WNb2Si2 (P4/mbm)

WNb2Si2 was modelled from TaNb2Si2 (P4/mbm) by replacing Ta by W.

Method
r2SCAN: meta-GGA DFT, gave the structure
HSE06: hybrid DFT, relaxed for itself
PBEsol: plane-wave DFT, relaxed for itself

Computing times, on virtual CPUs of a shared AMD EPYC server
Method | k-points | One run
r2SCAN | 5×5×9 | 42 s on 1 CPU
PBEsol | 5×5×9 | 20 s on 1 CPU
r2SCAN+D3(BJ)-ATM | 5×5×9 | 21 s on 1 CPU
HSE06 | 5×5×9 | 62 s on 4 CPUs
HISS | 5×5×9 | 69 s on 4 CPUs
PBEsol+DMFT (w2dynamics) | 10×6×6 | not given
One run is the wall time to compute the 10-atom cell from scratch, at fixed geometry with those k-points, plus any analysis of its bands, orbitals and charges, which differs between methods. DMFT's k-points and times are for primitive cells, which can have fewer atoms, and one run covers its bands and all the iterations of its loop.

The resistivity is only the part that phonons cause in a perfect, ordered crystal, by the Boltzmann equation with harmonic phonons and no thermal expansion. In tests, half of 74 compounds measured 1.1 to 2 times r2SCAN's value, or 1.2 to 2.1 times PBEsol's, in part from their defects. A quarter measured more, carbides often several times as much, and a few about a third less than was computed. Spin-orbit coupling is left out, and can matter with W: in tests with Ta, W, Re, Ir and Pt, leaving it out put the resistivity 4 to 36% low. The mean over directions is the inverse of the mean conductivity, and is near a polycrystal's value. HSE06 tends to make a metal's bands too wide and its moments too large, so a GGA is often nearer to measurement. The density of states is a broadened average over interpolated bands, and can be 20% or more from the value at the Fermi level itself.

Structure
The crystal is tetragonal, P4/mbm (No. 127), with a = 6.582 Å, c = 3.526 Å. Its sites are Si 4g (0.130, 0.370, 0); Nb 4h (0.330, 0.170, 1/2); W 2a (0, 0, 0).

Properties
Property | r2SCAN | HSE06 | PBEsol
Formation energy (eV/atom) | −0.530 | −0.578 | −0.558
Volume per atom (Å³) | 15.27 | 15.13 | 15.06
Resistivity from phonons at 300 K (mean over directions), in μΩ cm | 38.4 | n/a | 36.1
Bulk modulus (GPa) | n/a | n/a | 227
Density of states at E_F (states/eV per atom) | 0.52 | 0.42 | 0.56
Shear modulus (GPa) | n/a | n/a | 132

It has no band gap in r2SCAN, and the states at the Fermi level are mainly Nb d and W d. It has none in HSE06 or HISS either. Dynamical mean-field theory (PBEsol+DMFT in w2dynamics; U = 3 eV and J = 0.48 eV on Nb d) describes the paramagnet at 600 K. Such results depend on U and J. The paramagnet is a Fermi liquid. It has a mass enhancement of 1.1 and no large unscreened d moment.

Stability
At 0 K, r2SCAN finds no imaginary vibration in a supercell of 160 atoms.